Relaxed structures: Cd3Zn5Se4Te4

In Cd3Zn5Se4Te4, one Cd atom in 9 (site 1 of 3) was replaced by Li, In or Au. All runs used one cell of 48 atoms, in which the atoms and the lattice relaxed.

Cd3Zn5Se4Te4 (Cm), relaxed in r2SCAN:
{"group": "Cm", "cell": {"a": 7.404, "b": 4.275, "c": 28.333, "beta": 94.99}, "sites": [["Cd", "2a", 0.0013, 0, 0.004], ["Cd", "2a", 0.1257, 0.5, 0.877], ["Cd", "2a", 0.3693, 0.5, 0.6079], ["Se", "2a", 0.2219, 0.5, 0.1656], ["Se", "2a", 0.3382, 0.5, 0.5145], ["Se", "2a", 0.4677, 0, 0.403], ["Se", "2a", 0.4703, 0.5, 0.9109], ["Te", "2a", 0.0924, 0.5, 0.777], ["Te", "2a", 0.0949, 0, 0.2847], ["Te", "2a", 0.2172, 0, 0.6516], ["Te", "2a", 0.3492, 0, 0.0476], ["Zn", "2a", 0.1261, 0, 0.3783], ["Zn", "2a", 0.2482, 0, 0.7447], ["Zn", "2a", 0.2508, 0.5, 0.2524], ["Zn", "2a", 0.3803, 0, 0.1409], ["Zn", "2a", 0.4966, 0, 0.4899]]}

Cd3Zn5Se4Te4 (Cm), relaxed in PBEsol:
{"group": "Cm", "cell": {"a": 7.346, "b": 4.242, "c": 28.099, "beta": 94.99}, "sites": [["Cd", "2a", 0.0013, 0, 0.0038], ["Cd", "2a", 0.1257, 0.5, 0.8771], ["Cd", "2a", 0.3693, 0.5, 0.6079], ["Se", "2a", 0.2218, 0.5, 0.1652], ["Se", "2a", 0.3382, 0.5, 0.5146], ["Se", "2a", 0.4677, 0, 0.403], ["Se", "2a", 0.4703, 0.5, 0.9108], ["Te", "2a", 0.0924, 0.5, 0.7772], ["Te", "2a", 0.0949, 0, 0.2847], ["Te", "2a", 0.2172, 0, 0.6517], ["Te", "2a", 0.3491, 0, 0.0473], ["Zn", "2a", 0.1261, 0, 0.3784], ["Zn", "2a", 0.2483, 0, 0.7448], ["Zn", "2a", 0.2508, 0.5, 0.2523], ["Zn", "2a", 0.3803, 0, 0.1409], ["Zn", "2a", 0.4968, 0, 0.4903]]}

Cd3Zn5Se4Te4 (started in Cm), relaxed in HSE06:
{"group": "R3m", "cell": {"a": 4.294, "c": 84.92}, "sites": [["Cd", "3a", 0, 0, 0.0012], ["Cd", "3a", 0, 0, 0.6258], ["Cd", "3a", 0, 0, 0.8696], ["Se", "3a", 0, 0, 0.4677], ["Se", "3a", 0, 0, 0.7216], ["Se", "3a", 0, 0, 0.8384], ["Se", "3a", 0, 0, 0.9702], ["Te", "3a", 0, 0, 0.0949], ["Te", "3a", 0, 0, 0.2172], ["Te", "3a", 0, 0, 0.3488], ["Te", "3a", 0, 0, 0.5925], ["Zn", "3a", 0, 0, 0.1261], ["Zn", "3a", 0, 0, 0.2483], ["Zn", "3a", 0, 0, 0.38], ["Zn", "3a", 0, 0, 0.4968], ["Zn", "3a", 0, 0, 0.7507]]}

Li substituting for Cd (site 1 of 3) in Cd3Zn5Se4Te4 (Cm), 1 in 9, spin-polarized, relaxed in r2SCAN:
48
Lattice="-6.3596 -3.6717 0.0006 6.3615 -3.675 -0.0003 2.1178 1.2227 28.323" pbc="T T T"
Cd -2.116 -3.674 0.242
Cd 2.121 -3.671 0.242
Te 0.002 -5.098 1.323
Te -1.951 -1.126 1.324
Te 1.947 -1.124 1.323
Zn 0.001 -4.89 3.936
Zn -2.127 -1.228 3.938
Zn 2.127 -1.229 3.936
Se 0 -2.456 4.672
Se -4.234 -2.444 4.672
Se 4.235 -2.447 4.672
Zn 0.001 -2.454 7.108
Zn -4.236 -2.445 7.109
Zn 4.237 -2.448 7.108
Te -0.001 0 8.044
Te -2.12 -3.673 8.055
Te 2.121 -3.674 8.055
Zn -2.12 -3.673 10.68
Zn 2.12 -3.674 10.68
Zn -0.001 0 10.672
Se 0 -4.899 11.405
Se -2.12 -1.224 11.405
Se 2.119 -1.225 11.404
Zn -0.001 -4.899 13.847
Zn -2.119 -1.224 13.847
Zn 2.118 -1.226 13.847
Se -0.001 -2.45 14.57
Se 4.239 -2.451 14.57
Se -4.241 -2.448 14.566
Cd 4.24 -2.45 17.194
Cd -4.24 -2.448 17.187
Cd 0 -2.449 17.194
Te -2.123 -3.672 18.483
Te 2.119 -3.678 18.482
Te 0.001 0 18.482
Zn -2.125 -3.671 21.135
Zn 2.12 -3.68 21.134
Zn 0.003 0.002 21.134
Te 2.119 -1.234 22.05
Te -0.007 -4.895 22.05
Te -2.115 -1.221 22.051
Cd 0 -4.899 24.916
Cd -2.123 -1.225 24.917
Cd 2.119 -1.225 24.916
Se -4.242 -2.449 25.792
Se -0.002 -2.45 25.887
Se 4.239 -2.451 25.887
Li -4.241 -2.449 28.219

Li substituting for Cd (site 1 of 3) in Cd3Zn5Se4Te4 (Cm), 1 in 9, spin-polarized, relaxed in PBEsol:
48
Lattice="-6.3073 -3.6415 0.0003 6.3079 -3.6425 -0.0002 2.1013 1.2132 28.1022" pbc="T T T"
Cd -2.101 -3.642 0.269
Cd 2.103 -3.641 0.269
Te 0.001 -5.085 1.304
Te -1.906 -1.1 1.305
Te 1.905 -1.099 1.304
Zn 0 -4.851 3.898
Zn -2.107 -1.217 3.899
Zn 2.107 -1.217 3.898
Se -4.198 -2.424 4.625
Se 0 -2.437 4.625
Se 4.197 -2.424 4.625
Zn -4.2 -2.425 7.047
Zn 0 -2.434 7.048
Zn 4.199 -2.426 7.047
Te -2.103 -3.642 7.992
Te 2.102 -3.643 7.992
Te -0.001 0 7.978
Zn -2.103 -3.642 10.6
Zn 2.102 -3.643 10.6
Zn -0.001 0 10.59
Se -0.001 -4.858 11.315
Se -2.102 -1.213 11.315
Se 2.101 -1.215 11.315
Zn -0.002 -4.857 13.747
Zn -2.101 -1.213 13.747
Zn 2.1 -1.216 13.747
Se -4.206 -2.428 14.454
Se -0.001 -2.429 14.462
Se 4.203 -2.429 14.462
Cd -4.205 -2.428 17.05
Cd 0 -2.429 17.063
Cd 4.205 -2.428 17.063
Te -2.107 -3.64 18.343
Te 2.102 -3.647 18.343
Te 0.003 0.002 18.342
Zn -2.109 -3.638 20.971
Zn 2.102 -3.65 20.971
Zn 0.006 0.003 20.971
Te -0.01 -4.851 21.886
Te -2.094 -1.209 21.886
Te 2.102 -1.225 21.886
Cd -0.014 -4.848 24.723
Cd -2.089 -1.206 24.723
Cd 2.102 -1.23 24.723
Se -4.205 -2.428 25.548
Se 0 -2.428 25.705
Se 4.205 -2.429 25.705
Li -4.206 -2.428 27.95

Li substituting for Cd (site 1 of 3) in Cd3Zn5Se4Te4 (Cm), 1 in 9, spin-polarized, relaxed in HSE06:
48
Lattice="-6.3792 -3.683 0.0033 6.389 -3.7 -0.0016 2.1153 1.2213 28.4321" pbc="T T T"
Cd -2.115 -3.689 0.215
Cd 2.136 -3.687 0.213
Te 0.003 -5.126 1.303
Te -1.956 -1.129 1.302
Te 1.951 -1.134 1.301
Zn 0.005 -4.918 3.938
Zn -2.131 -1.23 3.94
Zn 2.132 -1.237 3.937
Se -4.248 -2.453 4.677
Se 0.001 -2.47 4.676
Se 4.25 -2.464 4.674
Zn -4.251 -2.454 7.133
Zn 0 -2.467 7.133
Zn 4.252 -2.466 7.131
Te -2.128 -3.691 8.088
Te 2.128 -3.697 8.086
Te -0.005 -0.003 8.076
Zn -2.126 -3.69 10.732
Zn 2.13 -3.696 10.731
Zn -0.003 -0.002 10.723
Se 0.001 -4.926 11.461
Se -2.13 -1.23 11.461
Se 2.124 -1.236 11.46
Zn 0 -4.926 13.923
Zn -2.131 -1.23 13.923
Zn 2.123 -1.237 13.921
Se -4.26 -2.46 14.653
Se -0.005 -2.466 14.656
Se 4.251 -2.471 14.655
Cd -4.257 -2.458 17.282
Cd -0.001 -2.464 17.288
Cd 4.255 -2.469 17.286
Te -2.137 -3.694 18.554
Te 2.122 -3.704 18.552
Te -0.009 -0.005 18.552
Zn -2.134 -3.689 21.225
Zn 2.127 -3.703 21.223
Zn -0.001 -0.001 21.223
Te -0.009 -4.923 22.143
Te -2.128 -1.228 22.144
Te 2.121 -1.246 22.142
Cd 0.001 -4.929 25.008
Cd -2.139 -1.235 25.009
Cd 2.121 -1.234 25.007
Se -4.265 -2.462 25.879
Se -0.008 -2.468 25.971
Se 4.248 -2.473 25.97
Li -4.252 -2.455 28.302

In substituting for Cd (site 1 of 3) in Cd3Zn5Se4Te4 (Cm), 1 in 9, relaxed in r2SCAN:
48
Lattice="-6.4165 -3.7046 0.001 6.4162 -3.704 -0.0005 2.1356 1.233 28.3416" pbc="T T T"
Cd -2.14 -3.705 0.058
Cd 2.137 -3.705 0.058
In -0.002 -0.001 0.136
Te -0.001 -4.906 1.386
Te -2.17 -1.253 1.388
Te 2.167 -1.252 1.386
Zn -0.002 -4.941 4.099
Zn -2.14 -1.236 4.1
Zn 2.136 -1.236 4.099
Se -4.287 -2.475 4.707
Se -0.002 -2.462 4.706
Se 4.284 -2.475 4.706
Zn -4.283 -2.473 7.185
Zn -0.002 -2.467 7.185
Zn 4.278 -2.472 7.184
Te -2.141 -3.705 8.081
Te 2.137 -3.705 8.081
Te -0.002 -0.001 8.09
Zn -2.14 -3.705 10.748
Zn 2.137 -3.705 10.747
Zn -0.001 -0.001 10.752
Se -0.002 -4.938 11.427
Se -2.141 -1.236 11.427
Se 2.139 -1.236 11.427
Zn -0.002 -4.938 13.891
Zn -2.14 -1.236 13.891
Zn 2.139 -1.236 13.89
Se -4.279 -2.47 14.571
Se -0.001 -2.469 14.575
Se 4.277 -2.47 14.574
Cd -4.28 -2.471 17.198
Cd -0.001 -2.47 17.204
Cd 4.276 -2.47 17.203
Te -2.142 -3.704 18.448
Te 2.138 -3.707 18.448
Te 0 0 18.449
Zn -2.14 -3.705 21.063
Zn 2.138 -3.705 21.063
Zn -0.001 0 21.064
Te -0.002 -4.939 21.991
Te -2.139 -1.235 21.99
Te 2.138 -1.236 21.99
Cd -0.01 -4.936 24.8
Cd -2.134 -1.232 24.799
Cd 2.136 -1.244 24.799
Se -4.279 -2.471 25.798
Se -0.002 -2.471 25.792
Se 4.275 -2.471 25.792

In substituting for Cd (site 1 of 3) in Cd3Zn5Se4Te4 (Cm), 1 in 9, relaxed in PBEsol:
48
Lattice="-6.3676 -3.6763 0.0015 6.367 -3.6754 -0.0007 2.1177 1.2226 28.1019" pbc="T T T"
Cd -2.123 -3.676 0.047
Cd 2.122 -3.676 0.047
In -0.002 -0.001 0.137
Te 0 -4.857 1.371
Te -2.163 -1.249 1.373
Te 2.16 -1.247 1.371
Zn -0.003 -4.904 4.06
Zn -2.124 -1.226 4.061
Zn 2.118 -1.226 4.059
Se -4.255 -2.457 4.657
Se 4.25 -2.456 4.656
Se -0.002 -2.443 4.656
Zn -4.252 -2.455 7.12
Zn 4.244 -2.454 7.119
Zn -0.003 -2.449 7.119
Te -2.126 -3.677 8.013
Te 2.119 -3.678 8.013
Te -0.003 -0.002 8.022
Zn -2.126 -3.678 10.66
Zn 2.119 -3.677 10.659
Zn -0.003 -0.002 10.664
Se -0.003 -4.901 11.332
Se -2.126 -1.228 11.332
Se 2.121 -1.228 11.331
Zn -0.003 -4.901 13.784
Zn -2.125 -1.227 13.784
Zn 2.121 -1.228 13.784
Se -4.248 -2.452 14.452
Se -0.002 -2.451 14.457
Se 4.243 -2.452 14.456
Cd -4.248 -2.453 17.058
Cd -0.002 -2.451 17.064
Cd 4.243 -2.452 17.063
Te -2.126 -3.676 18.294
Te 2.121 -3.679 18.293
Te -0.001 0 18.294
Zn -2.124 -3.677 20.89
Zn 2.121 -3.676 20.89
Zn -0.001 -0.001 20.891
Te -0.002 -4.901 21.808
Te -2.124 -1.226 21.807
Te 2.122 -1.226 21.807
Cd -0.008 -4.9 24.592
Cd -2.12 -1.224 24.591
Cd 2.119 -1.233 24.591
Se -4.247 -2.452 25.578
Se -0.003 -2.452 25.564
Se 4.242 -2.452 25.564

Au substituting for Cd (site 1 of 3) in Cd3Zn5Se4Te4 (Cm), 1 in 9, spin-polarized, relaxed in r2SCAN:
48
Lattice="-6.3811 -3.6841 0.0003 6.3819 -3.6856 -0.0001 2.1261 1.2275 28.2863" pbc="T T T"
Au 0 0 0.037
Cd -2.126 -3.684 0.129
Cd 2.128 -3.685 0.128
Te 0 -4.999 1.329
Te -2.053 -1.185 1.329
Te 2.053 -1.186 1.328
Zn 0.001 -4.911 3.968
Zn -2.128 -1.229 3.969
Zn 2.129 -1.229 3.968
Se -4.253 -2.455 4.678
Se 0 -2.458 4.678
Se 4.254 -2.456 4.678
Zn -4.253 -2.455 7.127
Zn 0 -2.458 7.127
Zn 4.253 -2.456 7.127
Te -2.127 -3.685 8.054
Te 2.127 -3.685 8.053
Te 0 0 8.05
Zn -2.127 -3.685 10.691
Zn 2.127 -3.685 10.691
Zn 0 0 10.689
Se 0 -4.914 11.398
Se -2.127 -1.228 11.398
Se 2.127 -1.229 11.398
Zn 0 -4.914 13.851
Zn -2.127 -1.228 13.851
Zn 2.127 -1.229 13.851
Se -4.255 -2.456 14.553
Se 0 -2.457 14.554
Se 4.254 -2.457 14.554
Cd -4.254 -2.456 17.187
Cd 0 -2.457 17.189
Cd 4.254 -2.457 17.189
Te -2.128 -3.685 18.445
Te 2.127 -3.686 18.445
Te 0 0 18.444
Zn -2.13 -3.684 21.079
Zn 2.127 -3.688 21.079
Zn 0.001 0.001 21.079
Te -0.003 -4.912 21.997
Te -2.126 -1.227 21.997
Te 2.126 -1.232 21.997
Cd 0.011 -4.92 24.832
Cd -2.14 -1.235 24.832
Cd 2.126 -1.216 24.832
Se -4.256 -2.457 25.789
Se -0.001 -2.457 25.791
Se 4.253 -2.458 25.791

Au substituting for Cd (site 1 of 3) in Cd3Zn5Se4Te4 (Cm), 1 in 9, spin-polarized, relaxed in PBEsol:
48
Lattice="-6.3333 -3.6565 0.0003 6.3338 -3.6573 -0.0001 2.1102 1.2183 28.0463" pbc="T T T"
Au 0 0 0.04
Cd -2.11 -3.656 0.127
Cd 2.112 -3.657 0.127
Te 0.001 -4.96 1.307
Te -2.038 -1.177 1.307
Te 2.039 -1.177 1.307
Zn 0 -4.871 3.928
Zn -2.115 -1.221 3.928
Zn 2.115 -1.221 3.928
Se -4.223 -2.438 4.627
Se 0 -2.437 4.627
Se 4.223 -2.439 4.627
Zn -4.222 -2.437 7.061
Zn 0 -2.439 7.061
Zn 4.221 -2.438 7.061
Te -2.111 -3.657 7.983
Te 2.111 -3.657 7.983
Te 0 0 7.981
Zn -2.112 -3.657 10.602
Zn 2.111 -3.657 10.602
Zn -0.001 0 10.6
Se 0 -4.876 11.3
Se -2.112 -1.219 11.3
Se 2.11 -1.22 11.3
Zn -0.001 -4.876 13.742
Zn -2.112 -1.219 13.742
Zn 2.11 -1.22 13.742
Se -4.223 -2.438 14.433
Se -0.001 -2.439 14.435
Se 4.221 -2.439 14.435
Cd -4.223 -2.438 17.041
Cd 0 -2.438 17.044
Cd 4.222 -2.438 17.044
Te -2.112 -3.657 18.291
Te 2.111 -3.658 18.291
Te 0 0 18.291
Zn -2.114 -3.656 20.906
Zn 2.111 -3.66 20.906
Zn 0.002 0.001 20.906
Te -0.003 -4.875 21.817
Te -2.11 -1.218 21.817
Te 2.11 -1.222 21.817
Cd 0.012 -4.883 24.627
Cd -2.124 -1.227 24.627
Cd 2.111 -1.205 24.626
Se -4.223 -2.438 25.577
Se -0.001 -2.438 25.569
Se 4.222 -2.439 25.569
